Orthorhombic PrCoPd from first principles

The starting structure is that of YPdZn (Pnma), with Y replaced by Pr, and Zn replaced by Co.

Method
VASP relaxed the atoms and the lattice in PBE, with PBE PAW potentials (Co, Pd, Pr_3), a 520 eV cutoff, Gaussian smearing of 0.1 eV and 3×6×4 k-points along the computed cell's own vectors. The spins are collinear and spin–orbit coupling is left out, so no moment has an orbital part. An atom's moment is the part within a sphere round it, so the atoms' moments needn't add up to the cell's. In a test, such moments on V to Ni lay typically 0.2 to 0.4 μB from measured ordered moments. In a test, a search of spin orders like the one below ended with antiparallel spins for three in four known antiferromagnets, and with parallel ones for seven in eight ferromagnets.

Computing times, on virtual CPUs of a shared Intel Xeon server
Method | k-points | Work | Runs | Total CPU time
PBE (VASP) | 3×6×4 | 1 cell of 12 atoms, relaxed | 8 | 17 h
A total includes any relaxation, mostly from another method's geometry, and further runs for band edges, spin states, other properties or references, whose cells and meshes can differ.

The atoms moved far, or the cell changed much in shape, as it relaxed. So its bonds may not be those of the starting structure. The relaxed crystal lies within 0.1 Å of the higher symmetry P63/mmc. In a test of crystals so near a higher symmetry, about one in twenty had stopped over 1 meV per atom short of its minimum. The 4f electrons of Pr are frozen in the core, as in Pr³⁺, so no computed moment includes theirs. By Hund's rules the free ion has 3.2 μB, from spin and orbit together, and a crystal's field can lower that. The PBE formation energy is against the pure elements, each relaxed by the same method, and has no fitted corrections. In a test on known compounds, such values lay typically 0.05 eV per atom from measured enthalpies, and over 0.18 in one case of ten. It doesn't show whether the crystal is stable against other compounds.

Results
Property | Method and value
Net spin moment of the 12-atom cell, without the 4f electrons of Pr | PBE gives 0.00 μB
Formation energy | PBE gives −0.287 eV/atom
Volume | PBE gives 20.61 Å³ per atom

In PBE the state given has antiparallel spins that cancel, and no gap or one of under 0.1 eV. Its spins started with sizes of 2.5 μB on Co. The crystal was first relaxed from a start with parallel spins, and two other patterns of signs were then tried at that geometry. The lower lay 2 meV per atom of Co below the first state, so it was relaxed in its turn and is the one given. The first had no atom with a moment of 0.1 μB or more, with a net moment of 0.15 μB for this cell. So small a difference leaves the true order open. The relaxation kept the symmetry of the atoms and their starting spins. Any distortions of under 0.02 Å were then averaged out. The crystal started in the space group Pnma and ended in Cmcm. That change may belong to this one state at 0 K, and need not be seen in a sample.

Structure
The crystal is orthorhombic (Cmcm). Its 12-atom cell in JSON:
{"lattice_angstrom": [[8.0221, 0.0, 0.0], [0.0, 4.2269, 0.0], [0.0, 0.0, 7.2938]], "species": ["Co", "Co", "Co", "Co", "Pd", "Pd", "Pd", "Pd", "Pr", "Pr", "Pr", "Pr"], "fractional": [[0.75, 0.25, 0.5821], [0.25, 0.25, 0.9179], [0.25, 0.75, 0.4179], [0.75, 0.75, 0.0821], [0.25, 0.25, 0.5837], [0.75, 0.25, 0.9163], [0.75, 0.75, 0.4163], [0.25, 0.75, 0.0837], [0.0, 0.25, 0.25], [0.5, 0.25, 0.25], [0.0, 0.75, 0.75], [0.5, 0.75, 0.75]]}

Spin moments in μB, without the 4f electrons of Pr, in the same order of atoms:
PBE: 0.68 0.68 −0.68 −0.68 −0.04 −0.04 0.04 0.04 0.01 0.01 −0.01 −0.01